Computed properties of Ta4Nb4Cr12Co3Ni (C2/m)

This crystal was modelled from Nb2Cr3Co (R-3m) by making a 1 + 1 superlattice of Nb and Ta (11-20) planes ({110} on the underlying cubic axes), then replacing 25% of the Co by Ni in an ordered pattern.

Method
PBEsol: plane-wave DFT, gave the structure
SevenNet-l3i5: machine-learned potential, relaxed for itself
r2SCAN: meta-GGA DFT, relaxed for itself

Computing times, on virtual CPUs of a shared AMD EPYC server
Method | k-points | One run
PBEsol | 5×5×5 | 2.4 min on 4 CPUs
r2SCAN | 5×5×5 | 2.1 min on 4 CPUs
SevenNet-l3i5 | n/a | under 1 s on 1 CPU
One run is the wall time to compute the 24-atom cell from scratch, at fixed geometry with those k-points, plus any analysis of its bands, orbitals and charges, which differs between methods.

The spins were started parallel, and another order may lie lower.

Structure
{"space_group": "C2/m (No. 12)", "abc_angstrom": [9.825, 9.436, 8.176], "angles": [90, 123.7, 90], "sites": [["Cr", "8j", 0.2515, 0.1246, 0.2519], ["Cr", "8j", 0.2508, 0.3756, 0.251], ["Cr", "4i", 0.7494, 0, 0.0007], ["Cr", "4f", 0.25, 0.25, 0.5], ["Ni", "2a", 0, 0, 0], ["Co", "2b", 0, 0.5, 0], ["Co", "4h", 0, 0.2501, 0.5], ["Ta", "4i", 0.0649, 0, 0.3766], ["Ta", "4i", 0.5637, 0, 0.3748], ["Nb", "8j", 0.4355, 0.25, 0.123]]}

Properties
Formation energy (eV/atom): PBEsol gives −0.095, SevenNet-l3i5 gives −0.167
Spin moment per atom (μB): PBEsol gives 0.08, r2SCAN gives 0.48
Volume per atom (Å³): PBEsol gives 13.14, SevenNet-l3i5 gives 13.67
Bulk modulus (GPa): SevenNet-l3i5 gives 214

It has no band gap in PBEsol. The hybrid HSE06 in a DFT program has no result, as its electronic state failed the program's own checks.

Stability
At 0 K, SevenNet-l3i5 finds no imaginary vibration at the zone centre.